Ru3CoNi2 (Pmmm)

This crystal was derived from Fe3CoNi2 (Pmmm; itself made from NiFe by substitution) by replacing Fe by Ru.

Method
Our DFT code relaxed the cell in PBEsol, with our DFT code's soft PAW datasets, plane waves to 420 eV, Gaussian smearing of 0.1 eV. That geometry also served for r2SCAN (Quantum ESPRESSO). A copy was also relaxed with the machine-learned potential PET-OMat-S and optPBE-vdW (VASP).

Computing times, on virtual CPUs of a shared Intel Xeon server
Method | k-points | One run
PBEsol (our DFT code) | 16×11×5 | 2.3 min on 2 CPUs
optPBE-vdW (VASP) | 16×11×5 | not given
r2SCAN (Quantum ESPRESSO) | 16×11×5 | not given
PET-OMat-S | n/a | 1.1 s on 1 CPU
PBEsol+DMFT (w2dynamics) | 16×12×6 | not given
One run is the wall time to compute the 6-atom cell from scratch, at fixed geometry with those k-points, plus any analysis of its bands, orbitals and charges, which differs between methods. DMFT's k-points and times are for primitive cells, which can have fewer atoms, and one run covers its bands and all the iterations of its loop.

optPBE-vdW is a nonlocal van der Waals functional whose exchange was fitted to molecular dimers. The density of states is a broadened average over interpolated bands, and can be 20% or more from the value at the Fermi level itself. The spins were started parallel, and another order may lie lower.

Structure
The crystal is orthorhombic (Pmmm). Its primitive cell in POSCAR format:
Ru3CoNi2
1.0
2.5671 0 0
0 3.6108 0
0 0 7.694
Ru Co Ni
3 1 2
Direct
0 0 0.6653
0 0 0.3347
0 0 0
0.5 0.5 0.5
0.5 0.5 0.167
0.5 0.5 0.833

Stability
At 0 K, PBEsol finds no imaginary vibration at the zone centre. In PBEsol it is unstable against its elements.

Properties
Property | PBEsol | PET-OMat-S | r2SCAN | optPBE-vdW
Formation energy (eV/atom) | 0.164 | 0.173 | n/a | 0.156
Spin moment per atom (μB) | 0.23 | n/a | 0.52 | 0.24
Volume per atom (Å³) | 11.89 | 12.30 | n/a | 12.45
Bulk modulus (GPa) | 288 | 240 | n/a | n/a
Density of states at E_F (states/eV per atom) | 1.33 | n/a | 1.08 | 1.41
Shear modulus (GPa) | 144 | 117 | n/a | n/a

It has no band gap in PBEsol, and the states at the Fermi level are mainly Ru d and Ni d. r2SCAN in our DFT code has no result, as it relaxes the parent to another structure. The hybrid HSE06 in our DFT code has no result, as it relaxes the parent to another structure. Dynamical mean-field theory (PBEsol+DMFT in w2dynamics; U = 7.3 eV and J = 0.88 eV on Co d; U = 8.5 eV and J = 0.93 eV on Ni d; U = 4.7 eV and J = 0.62 eV on Ru d) describes the paramagnet at 600 K. Such results depend on U and J. The paramagnet is a Fermi liquid. It has a mass enhancement of 1.5 and no large unscreened d moment.